Relaxed structures: BaMgAu2Zn

In BaMgAu2Zn, a fraction x of the Mg atoms was replaced by Cd. Every composition used one cell of 10 atoms with 2 of these sites, and the atoms and the lattice relaxed.

BaMgAu2Zn (F222), relaxed in PBEsol (our DFT code):
{"group": "F222", "cell": {"a": 6.125, "b": 6.149, "c": 12.27}, "sites": [["Au", "8g", 0, 0, 0.3812], ["Ba", "4a", 0, 0, 0], ["Mg", "4c", 0.25, 0.25, 0.25], ["Zn", "4d", 0.25, 0.25, 0.75]]}

BaMgAu2Zn (F222), relaxed in optPBE-vdW (VASP):
{"group": "F222", "cell": {"a": 6.226, "b": 6.257, "c": 12.693}, "sites": [["Au", "8g", 0, 0, 0.379], ["Ba", "4a", 0, 0, 0], ["Mg", "4c", 0.25, 0.25, 0.25], ["Zn", "4d", 0.25, 0.25, 0.75]]}

BaMgAu2Zn (F222), relaxed in r2SCAN (our DFT code):
{"group": "F222", "cell": {"a": 6.182, "b": 6.207, "c": 12.452}, "sites": [["Au", "8g", 0, 0, 0.3779], ["Ba", "4a", 0, 0, 0], ["Mg", "4c", 0.25, 0.25, 0.25], ["Zn", "4d", 0.25, 0.25, 0.75]]}

BaMgAu2Zn (F222), relaxed in HSE06 (our DFT code):
{"group": "F222", "cell": {"a": 6.225, "b": 6.258, "c": 12.517}, "sites": [["Au", "8g", 0, 0, 0.3796], ["Ba", "4a", 0, 0, 0], ["Mg", "4c", 0.25, 0.25, 0.25], ["Zn", "4d", 0.25, 0.25, 0.75]]}

BaMgAu2Zn (F222), relaxed in vdW-DF (SIESTA):
{"group": "F222", "cell": {"a": 6.344, "b": 6.365, "c": 12.903}, "sites": [["Au", "8g", 0, 0, 0.3799], ["Ba", "4a", 0, 0, 0], ["Mg", "4c", 0.25, 0.25, 0.25], ["Zn", "4d", 0.25, 0.25, 0.75]]}

Ba2MgCdAu4Zn2 (C222), relaxed in optPBE-vdW (VASP):
{"group": "C222", "cell": {"a": 6.327, "b": 12.623, "c": 6.284}, "sites": [["Au", "8l", 0.2404, 0.3677, 0.2607], ["Ba", "4k", 0.25, 0.25, 0.7537], ["Cd", "2a", 0, 0, 0], ["Mg", "2c", 0, 0.5, 0.5], ["Zn", "2b", 0, 0.5, 0], ["Zn", "2d", 0, 0, 0.5]]}

Ba2MgCdAu4Zn2 (C222), relaxed in r2SCAN (our DFT code):
{"group": "C222", "cell": {"a": 6.272, "b": 12.348, "c": 6.233}, "sites": [["Au", "8l", 0.243, 0.3696, 0.2576], ["Ba", "4k", 0.25, 0.25, 0.752], ["Cd", "2a", 0, 0, 0], ["Mg", "2c", 0, 0.5, 0.5], ["Zn", "2b", 0, 0.5, 0], ["Zn", "2d", 0, 0, 0.5]]}

Ba2MgCdAu4Zn2 (C222), relaxed in HSE06 (our DFT code):
{"group": "C222", "cell": {"a": 6.309, "b": 12.477, "c": 6.262}, "sites": [["Au", "8l", 0.2432, 0.3679, 0.2576], ["Ba", "4k", 0.25, 0.25, 0.7525], ["Cd", "2a", 0, 0, 0], ["Mg", "2c", 0, 0.5, 0.5], ["Zn", "2b", 0, 0.5, 0], ["Zn", "2d", 0, 0, 0.5]]}

Ba2MgCdAu4Zn2 (C222), relaxed in vdW-DF (SIESTA):
{"group": "C222", "cell": {"a": 6.425, "b": 12.946, "c": 6.381}, "sites": [["Au", "8l", 0.2405, 0.3668, 0.2606], ["Ba", "4k", 0.25, 0.25, 0.754], ["Cd", "2a", 0, 0, 0], ["Mg", "2c", 0, 0.5, 0.5], ["Zn", "2b", 0, 0.5, 0], ["Zn", "2d", 0, 0, 0.5]]}

BaCdAu2Zn (F222), relaxed in PBEsol (our DFT code):
{"group": "F222", "cell": {"a": 6.174, "b": 6.222, "c": 12.25}, "sites": [["Au", "8g", 0, 0, 0.3851], ["Ba", "4a", 0, 0, 0], ["Cd", "4c", 0.25, 0.25, 0.25], ["Zn", "4d", 0.25, 0.25, 0.75]]}

BaCdAu2Zn (F222), relaxed in optPBE-vdW (VASP):
{"group": "F222", "cell": {"a": 6.304, "b": 6.372, "c": 12.694}, "sites": [["Au", "8g", 0, 0, 0.3861], ["Ba", "4a", 0, 0, 0], ["Cd", "4c", 0.25, 0.25, 0.25], ["Zn", "4d", 0.25, 0.25, 0.75]]}

BaCdAu2Zn (F222), relaxed in r2SCAN (our DFT code):
{"group": "F222", "cell": {"a": 6.25, "b": 6.33, "c": 12.344}, "sites": [["Au", "8g", 0, 0, 0.3833], ["Ba", "4a", 0, 0, 0], ["Cd", "4c", 0.25, 0.25, 0.25], ["Zn", "4d", 0.25, 0.25, 0.75]]}

BaCdAu2Zn (F222), relaxed in vdW-DF (SIESTA):
{"group": "F222", "cell": {"a": 6.407, "b": 6.472, "c": 13.046}, "sites": [["Au", "8g", 0, 0, 0.3871], ["Ba", "4a", 0, 0, 0], ["Cd", "4c", 0.25, 0.25, 0.25], ["Zn", "4d", 0.25, 0.25, 0.75]]}
